Relaxed structures: Si7C3Ge4

The amount of Ga in Si7C3Ge4 was varied, by putting it in place of one Si atom (site 6 of 7) in cells of 28 and 14 atoms. In each cell the atoms and the lattice relaxed.

Ga substituting for Si (site 6 of 7) in Si7C3Ge4 (Imm2), 7.14% Ga, relaxed in PBEsol (VASP):
28
Lattice="-3.5576 3.4716 0 -3.5577 -3.4717 0 1.7788 1.7358 17.9822" pbc="T T T"
Ge -3.558 -1.771 1.013
Ge -3.558 1.771 1.013
Si -1.779 -1.736 2.496
Si -1.779 1.736 2.496
C -5.238 0 3.478
C -1.878 0 3.478
Si -3.558 0 4.465
Ga 0 0 4.473
Ge -3.558 -1.701 6.144
Ge -3.558 1.701 6.144
Si -1.779 -1.736 7.599
Si -1.779 1.736 7.6
Ge -1.754 -0.001 9.14
Ge -1.803 3.473 9.14
Si -3.558 0 10.595
Si 0 0 10.646
Ge -3.555 1.72 12.127
Ge -0.002 1.752 12.127
Si -1.779 -1.736 13.626
Si -1.779 1.736 13.634
C -1.775 -0.005 14.625
C -1.782 3.477 14.625
Si -3.558 0 15.56
Si 0 0 15.562
C -3.548 1.735 16.487
C -0.009 1.736 16.487
Si -1.779 -1.736 17.449
Si -1.779 1.736 17.505

Ga substituting for Si (site 6 of 7) in Si7C3Ge4 (Imm2), 14.3% Ga, relaxed in PBEsol (VASP):
14
Lattice="0 -3.3499 0 -3.6103 0 0 1.8051 -1.675 -18.4099" pbc="T T T"
Ge -1.805 -3.35 -17.363
Si 0 -3.35 -15.886
C 0 -1.675 -14.913
Ga -1.805 -1.675 -13.899
Ge -1.805 -3.35 -12.039
Si 0 -3.35 -10.603
Ge 0 -1.675 -8.974
Si -1.805 -1.675 -7.537
Ge -1.805 -3.35 -5.935
Si 0 -3.35 -4.461
C 0 -1.675 -3.441
Si -1.805 -1.675 -2.502
C -1.805 -3.35 -1.526
Si 0 -3.35 -0.585
